Relaxed structures: UB2C

In UB2C, one C atom in 6 was replaced by N, P or S. All runs used one cell of 24 atoms, in which the atoms and the lattice relaxed.

UB2C (R-3m), spin-polarized, relaxed in PBEsol:
{"group": "R-3m", "cell": {"a": 6.497, "c": 10.53}, "sites": [["B", "18g", 0, 0.27, 0.5], ["C", "9d", 0, 0.5, 0.5], ["U", "3a", 0, 0, 0], ["U", "6c", 0, 0, 0.3095]]}

N substituting for C in UB2C (R-3m), 1 in 6, spin-polarized, relaxed in PBEsol:
{"group": "C2/m", "cell": {"a": 11.252, "b": 6.456, "c": 7.962, "beta": 118.09}, "sites": [["B", "4g", 0, 0.2269, 0], ["B", "4h", 0, 0.269, 0.5], ["B", "8j", 0.1345, 0.3637, 0.0018], ["B", "8j", 0.1351, 0.1349, 0.501], ["C", "2d", 0, 0.5, 0.5], ["C", "4e", 0.25, 0.25, 0], ["C", "4f", 0.25, 0.25, 0.5], ["N", "2a", 0, 0, 0], ["U", "4i", 0.0947, 0, 0.7871], ["U", "4i", 0.0955, 0.5, 0.287], ["U", "4i", 0.2496, 0.5, 0.7493]]}

P substituting for C in UB2C (R-3m), 1 in 6, spin-polarized, relaxed in PBEsol:
24
Lattice="3.2784 5.6925 0.0011 3.2784 -5.6925 -0.0011 -3.2784 1.8962 -7.1134" pbc="T T T"
U -0.014 3.563 -6.916
P -0.014 5.83 -5.785
C -1.662 2.81 -5.347
C 1.634 2.81 -5.347
B 0.855 -1.584 -5.216
B -0.874 1.535 -5.181
B 0.846 1.535 -5.181
B 2.395 4.108 -5.215
B 1.591 -0.049 -5.021
B 1.659 5.643 -5.02
U 3.264 1.919 -3.803
U 3.264 -1.899 -3.574
U -0.014 -0.016 -3.199
C 3.264 -3.625 -1.874
B 0.875 -2.268 -1.851
B 2.375 3.424 -1.85
B 1.752 -3.789 -1.82
B 2.358 0.345 -1.837
B 4.171 0.345 -1.837
B 1.498 1.904 -1.819
C 1.658 -0.985 -1.73
C 4.871 -0.985 -1.73
U 3.264 -1.881 -0.179
U 3.264 -5.308 -0.118

S substituting for C in UB2C (R-3m), 1 in 6, spin-polarized, relaxed in PBEsol:
24
Lattice="3.2796 5.6861 0.0126 3.2796 -5.6861 -0.0126 -3.2796 1.8796 -7.1017" pbc="T T T"
U -0.009 3.586 -6.923
S -0.009 5.783 -5.715
C -1.66 2.801 -5.354
C 1.643 2.801 -5.354
B 0.859 -1.586 -5.258
B -0.865 1.529 -5.218
B 0.848 1.529 -5.218
B 2.404 4.1 -5.245
B 1.571 -0.043 -5.072
B 1.691 5.643 -5.059
U 3.271 1.913 -3.808
U -0.009 3.755 -3.562
U -0.009 -0.025 -3.216
C 3.271 -3.654 -1.875
B 0.879 -2.281 -1.858
B 1.76 -3.802 -1.83
C 1.657 -0.994 -1.752
C 4.885 -0.994 -1.752
B 2.366 0.332 -1.827
B 4.176 0.332 -1.827
B 1.502 1.884 -1.817
B 2.383 3.405 -1.846
U 3.271 -1.88 -0.21
U 3.271 -5.365 -0.135
